Relaxed structures: HfCr2SiC4

In HfCr2SiC4, every Cr atom was replaced by V or W. Each began in the structure of HfCr2SiC4, and the atoms and the lattice relaxed within its symmetry.

HfCr2SiC4 (P3m1), relaxed in vdW-DF3-opt1 (Quantum ESPRESSO):
{"group": "P3m1", "cell": {"a": 3.258, "c": 9.975}, "sites": [["C", "1a", 0, 0, 0.7257], ["C", "1b", "1/3", "2/3", 0.039], ["C", "1b", "1/3", "2/3", 0.473], ["C", "1c", "2/3", "1/3", 0.2391], ["Cr", "1b", "1/3", "2/3", 0.2322], ["Cr", "1c", "2/3", "1/3", 0.4235], ["Hf", "1a", 0, 0, 0.9493], ["Si", "1b", "1/3", "2/3", 0.6702]]}

HfCr2SiC4 (P3m1), relaxed in WC (GPAW):
{"group": "P3m1", "cell": {"a": 3.257, "c": 9.934}, "sites": [["C", "1a", 0, 0, 0.7245], ["C", "1b", "1/3", "2/3", 0.04], ["C", "1b", "1/3", "2/3", 0.4718], ["C", "1c", "2/3", "1/3", 0.2396], ["Cr", "1b", "1/3", "2/3", 0.2333], ["Cr", "1c", "2/3", "1/3", 0.4244], ["Hf", "1a", 0, 0, 0.9489], ["Si", "1b", "1/3", "2/3", 0.6694]]}

HfCr2SiC4 (P3m1), relaxed in r2SCAN+rVV10 (our DFT code):
{"group": "P3m1", "cell": {"a": 3.256, "c": 9.97}, "sites": [["C", "1a", 0, 0, 0.7249], ["C", "1b", "1/3", "2/3", 0.0378], ["C", "1b", "1/3", "2/3", 0.4738], ["C", "1c", "2/3", "1/3", 0.2408], ["Cr", "1b", "1/3", "2/3", 0.2319], ["Cr", "1c", "2/3", "1/3", 0.4239], ["Hf", "1a", 0, 0, 0.949], ["Si", "1b", "1/3", "2/3", 0.6699]]}

HfCr2SiC4 (P3m1), relaxed in HSE12 (our DFT code):
{"group": "P3m1", "cell": {"a": 3.249, "c": 9.906}, "sites": [["C", "1a", 0, 0, 0.7237], ["C", "1b", "1/3", "2/3", 0.0398], ["C", "1b", "1/3", "2/3", 0.4697], ["C", "1c", "2/3", "1/3", 0.2413], ["Cr", "1b", "1/3", "2/3", 0.2362], ["Cr", "1c", "2/3", "1/3", 0.4223], ["Hf", "1a", 0, 0, 0.9504], ["Si", "1b", "1/3", "2/3", 0.6686]]}

HfV2SiC4 (P3m1), relaxed in r2SCAN (our DFT code):
{"group": "P3m1", "cell": {"a": 3.252, "c": 10.641}, "sites": [["C", "1a", 0, 0, 0.7288], ["C", "1b", "1/3", "2/3", 0.0236], ["C", "1b", "1/3", "2/3", 0.4943], ["C", "1c", "2/3", "1/3", 0.2537], ["Hf", "1a", 0, 0, 0.9393], ["Si", "1b", "1/3", "2/3", 0.677], ["V", "1b", "1/3", "2/3", 0.2038], ["V", "1c", "2/3", "1/3", 0.4314]]}

HfV2SiC4 (P3m1), relaxed in PBEsol (our DFT code):
{"group": "P3m1", "cell": {"a": 3.242, "c": 10.548}, "sites": [["C", "1a", 0, 0, 0.7285], ["C", "1b", "1/3", "2/3", 0.0258], ["C", "1b", "1/3", "2/3", 0.4921], ["C", "1c", "2/3", "1/3", 0.2523], ["Hf", "1a", 0, 0, 0.9395], ["Si", "1b", "1/3", "2/3", 0.6769], ["V", "1b", "1/3", "2/3", 0.2061], ["V", "1c", "2/3", "1/3", 0.4307]]}

HfV2SiC4 (P3m1), relaxed in vdW-DF3-opt1 (Quantum ESPRESSO):
{"group": "P3m1", "cell": {"a": 3.249, "c": 10.605}, "sites": [["C", "1a", 0, 0, 0.7291], ["C", "1b", "1/3", "2/3", 0.0254], ["C", "1b", "1/3", "2/3", 0.4925], ["C", "1c", "2/3", "1/3", 0.2525], ["Hf", "1a", 0, 0, 0.9396], ["Si", "1b", "1/3", "2/3", 0.677], ["V", "1b", "1/3", "2/3", 0.2054], ["V", "1c", "2/3", "1/3", 0.4306]]}

HfV2SiC4 (P3m1), relaxed in WC (GPAW):
{"group": "P3m1", "cell": {"a": 3.253, "c": 10.568}, "sites": [["C", "1a", 0, 0, 0.7283], ["C", "1b", "1/3", "2/3", 0.0262], ["C", "1b", "1/3", "2/3", 0.4919], ["C", "1c", "2/3", "1/3", 0.2523], ["Hf", "1a", 0, 0, 0.9394], ["Si", "1b", "1/3", "2/3", 0.6766], ["V", "1b", "1/3", "2/3", 0.2065], ["V", "1c", "2/3", "1/3", 0.4308]]}

HfV2SiC4 (P3m1), relaxed in r2SCAN+rVV10 (our DFT code):
{"group": "P3m1", "cell": {"a": 3.247, "c": 10.622}, "sites": [["C", "1a", 0, 0, 0.7288], ["C", "1b", "1/3", "2/3", 0.0238], ["C", "1b", "1/3", "2/3", 0.4943], ["C", "1c", "2/3", "1/3", 0.2536], ["Hf", "1a", 0, 0, 0.9392], ["Si", "1b", "1/3", "2/3", 0.6771], ["V", "1b", "1/3", "2/3", 0.2039], ["V", "1c", "2/3", "1/3", 0.4314]]}

HfV2SiC4 (P3m1), relaxed in HSE06 (our DFT code):
{"group": "P3m1", "cell": {"a": 3.238, "c": 10.619}, "sites": [["C", "1a", 0, 0, 0.7286], ["C", "1b", "1/3", "2/3", 0.0254], ["C", "1b", "1/3", "2/3", 0.4935], ["C", "1c", "2/3", "1/3", 0.254], ["Hf", "1a", 0, 0, 0.9397], ["Si", "1b", "1/3", "2/3", 0.6768], ["V", "1b", "1/3", "2/3", 0.2034], ["V", "1c", "2/3", "1/3", 0.4305]]}

HfV2SiC4 (P3m1), relaxed in HSE12 (our DFT code):
{"group": "P3m1", "cell": {"a": 3.231, "c": 10.623}, "sites": [["C", "1a", 0, 0, 0.7288], ["C", "1b", "1/3", "2/3", 0.025], ["C", "1b", "1/3", "2/3", 0.4941], ["C", "1c", "2/3", "1/3", 0.2544], ["Hf", "1a", 0, 0, 0.9397], ["Si", "1b", "1/3", "2/3", 0.677], ["V", "1b", "1/3", "2/3", 0.2025], ["V", "1c", "2/3", "1/3", 0.4304]]}

HfW2SiC4 (P3m1), relaxed in PBEsol (our DFT code):
{"group": "P3m1", "cell": {"a": 3.348, "c": 10.595}, "sites": [["C", "1a", 0, 0, 0.7329], ["C", "1b", "1/3", "2/3", 0.0197], ["C", "1b", "1/3", "2/3", 0.499], ["C", "1c", "2/3", "1/3", 0.2362], ["Hf", "1a", 0, 0, 0.9431], ["Si", "1b", "1/3", "2/3", 0.6839], ["W", "1b", "1/3", "2/3", 0.211], ["W", "1c", "2/3", "1/3", 0.4263]]}

HfW2SiC4 (P3m1), relaxed in vdW-DF3-opt1 (Quantum ESPRESSO):
{"group": "P3m1", "cell": {"a": 3.354, "c": 10.669}, "sites": [["C", "1a", 0, 0, 0.7335], ["C", "1b", "1/3", "2/3", 0.0192], ["C", "1b", "1/3", "2/3", 0.5], ["C", "1c", "2/3", "1/3", 0.2365], ["Hf", "1a", 0, 0, 0.9429], ["Si", "1b", "1/3", "2/3", 0.684], ["W", "1b", "1/3", "2/3", 0.2097], ["W", "1c", "2/3", "1/3", 0.4262]]}

HfW2SiC4 (P3m1), relaxed in WC (GPAW):
{"group": "P3m1", "cell": {"a": 3.349, "c": 10.636}, "sites": [["C", "1a", 0, 0, 0.7325], ["C", "1b", "1/3", "2/3", 0.0204], ["C", "1b", "1/3", "2/3", 0.499], ["C", "1c", "2/3", "1/3", 0.2369], ["Hf", "1a", 0, 0, 0.9426], ["Si", "1b", "1/3", "2/3", 0.6835], ["W", "1b", "1/3", "2/3", 0.2107], ["W", "1c", "2/3", "1/3", 0.4264]]}

HfW2SiC4 (P3m1), relaxed in r2SCAN+rVV10 (our DFT code):
{"group": "P3m1", "cell": {"a": 3.349, "c": 10.648}, "sites": [["C", "1a", 0, 0, 0.733], ["C", "1b", "1/3", "2/3", 0.0191], ["C", "1b", "1/3", "2/3", 0.5002], ["C", "1c", "2/3", "1/3", 0.2367], ["Hf", "1a", 0, 0, 0.9429], ["Si", "1b", "1/3", "2/3", 0.6834], ["W", "1b", "1/3", "2/3", 0.2103], ["W", "1c", "2/3", "1/3", 0.4265]]}

HfW2SiC4 (P3m1), relaxed in HSE06 (our DFT code):
{"group": "P3m1", "cell": {"a": 3.368, "c": 10.514}, "sites": [["C", "1a", 0, 0, 0.7322], ["C", "1b", "1/3", "2/3", 0.0211], ["C", "1b", "1/3", "2/3", 0.4952], ["C", "1c", "2/3", "1/3", 0.2326], ["Hf", "1a", 0, 0, 0.9456], ["Si", "1b", "1/3", "2/3", 0.6823], ["W", "1b", "1/3", "2/3", 0.2172], ["W", "1c", "2/3", "1/3", 0.4257]]}

HfW2SiC4 (P3m1), relaxed in HSE12 (our DFT code):
{"group": "P3m1", "cell": {"a": 3.368, "c": 10.482}, "sites": [["C", "1a", 0, 0, 0.7321], ["C", "1b", "1/3", "2/3", 0.0214], ["C", "1b", "1/3", "2/3", 0.4945], ["C", "1c", "2/3", "1/3", 0.2313], ["Hf", "1a", 0, 0, 0.9461], ["Si", "1b", "1/3", "2/3", 0.6821], ["W", "1b", "1/3", "2/3", 0.219], ["W", "1c", "2/3", "1/3", 0.4255]]}

HfV2SiC4 (P3m1), held on the lattice of HfCr2SiC4, relaxed in r2SCAN (our DFT code):
{"group": "P3m1", "cell": {"a": 3.261, "c": 9.996}, "sites": [["C", "1a", 0, 0, 0.7258], ["C", "1b", "1/3", "2/3", 0.0259], ["C", "1b", "1/3", "2/3", 0.4857], ["C", "1c", "2/3", "1/3", 0.2495], ["Hf", "1a", 0, 0, 0.9427], ["Si", "1b", "1/3", "2/3", 0.6754], ["V", "1b", "1/3", "2/3", 0.2133], ["V", "1c", "2/3", "1/3", 0.4337]]}

HfV2SiC4 (P3m1), held on the lattice of HfCr2SiC4, relaxed in PBEsol (our DFT code):
{"group": "P3m1", "cell": {"a": 3.249, "c": 9.905}, "sites": [["C", "1a", 0, 0, 0.7246], ["C", "1b", "1/3", "2/3", 0.0291], ["C", "1b", "1/3", "2/3", 0.4811], ["C", "1c", "2/3", "1/3", 0.2474], ["Hf", "1a", 0, 0, 0.9435], ["Si", "1b", "1/3", "2/3", 0.6744], ["V", "1b", "1/3", "2/3", 0.2181], ["V", "1c", "2/3", "1/3", 0.4337]]}

HfV2SiC4 (P3m1), held on the lattice of HfCr2SiC4, relaxed in vdW-DF3-opt1 (Quantum ESPRESSO):
{"group": "P3m1", "cell": {"a": 3.258, "c": 9.975}, "sites": [["C", "1a", 0, 0, 0.7257], ["C", "1b", "1/3", "2/3", 0.0281], ["C", "1b", "1/3", "2/3", 0.4829], ["C", "1c", "2/3", "1/3", 0.2478], ["Hf", "1a", 0, 0, 0.9433], ["Si", "1b", "1/3", "2/3", 0.675], ["V", "1b", "1/3", "2/3", 0.2161], ["V", "1c", "2/3", "1/3", 0.4331]]}

HfV2SiC4 (P3m1), held on the lattice of HfCr2SiC4, relaxed in WC (GPAW):
{"group": "P3m1", "cell": {"a": 3.257, "c": 9.934}, "sites": [["C", "1a", 0, 0, 0.7242], ["C", "1b", "1/3", "2/3", 0.0294], ["C", "1b", "1/3", "2/3", 0.4812], ["C", "1c", "2/3", "1/3", 0.2475], ["Hf", "1a", 0, 0, 0.9432], ["Si", "1b", "1/3", "2/3", 0.6741], ["V", "1b", "1/3", "2/3", 0.2184], ["V", "1c", "2/3", "1/3", 0.4338]]}

HfV2SiC4 (P3m1), held on the lattice of HfCr2SiC4, relaxed in r2SCAN+rVV10 (our DFT code):
{"group": "P3m1", "cell": {"a": 3.256, "c": 9.97}, "sites": [["C", "1a", 0, 0, 0.7256], ["C", "1b", "1/3", "2/3", 0.0262], ["C", "1b", "1/3", "2/3", 0.4852], ["C", "1c", "2/3", "1/3", 0.2492], ["Hf", "1a", 0, 0, 0.9427], ["Si", "1b", "1/3", "2/3", 0.6754], ["V", "1b", "1/3", "2/3", 0.2138], ["V", "1c", "2/3", "1/3", 0.4338]]}

HfV2SiC4 (P3m1), held on the lattice of HfCr2SiC4, relaxed in HSE06 (our DFT code):
{"group": "P3m1", "cell": {"a": 3.253, "c": 9.911}, "sites": [["C", "1a", 0, 0, 0.7251], ["C", "1b", "1/3", "2/3", 0.0285], ["C", "1b", "1/3", "2/3", 0.4828], ["C", "1c", "2/3", "1/3", 0.2491], ["Hf", "1a", 0, 0, 0.9438], ["Si", "1b", "1/3", "2/3", 0.6747], ["V", "1b", "1/3", "2/3", 0.2149], ["V", "1c", "2/3", "1/3", 0.433]]}

HfV2SiC4 (P3m1), held on the lattice of HfCr2SiC4, relaxed in HSE12 (our DFT code):
{"group": "P3m1", "cell": {"a": 3.25, "c": 9.906}, "sites": [["C", "1a", 0, 0, 0.7252], ["C", "1b", "1/3", "2/3", 0.0285], ["C", "1b", "1/3", "2/3", 0.4829], ["C", "1c", "2/3", "1/3", 0.2494], ["Hf", "1a", 0, 0, 0.9439], ["Si", "1b", "1/3", "2/3", 0.6747], ["V", "1b", "1/3", "2/3", 0.2145], ["V", "1c", "2/3", "1/3", 0.4328]]}
